Relaxed structures: InGaZnO4

Biaxial strain was applied to InGaZnO4 in the (0001) plane. Positive strain is tensile. Indices refer to the conventional cell of the ordered crystal (R3m). The atoms and the rest of the lattice relaxed, so that the only stress is the imposed one.

InGaZnO4 (R3m), +2.4% biaxial strain in the (0001) plane, relaxed in PBE:
{"group": "R3m", "cell": {"a": 3.437, "c": 25.512}, "sites": [["Ga", "3a", 0, 0, 0.7872], ["In", "3a", 0, 0, 0.0028], ["O", "3a", 0, 0, 0.1217], ["O", "3a", 0, 0, 0.2958], ["O", "3a", 0, 0, 0.7107], ["O", "3a", 0, 0, 0.8644], ["Zn", "3a", 0, 0, 0.2174]]}

InGaZnO4 (R3m), +2.4% biaxial strain in the (0001) plane, other dimensions held, relaxed in PBE:
{"group": "R3m", "cell": {"a": 3.437, "c": 26.11}, "sites": [["Ga", "3a", 0, 0, 0.787], ["In", "3a", 0, 0, 0.0031], ["O", "3a", 0, 0, 0.1214], ["O", "3a", 0, 0, 0.2958], ["O", "3a", 0, 0, 0.711], ["O", "3a", 0, 0, 0.8636], ["Zn", "3a", 0, 0, 0.218]]}
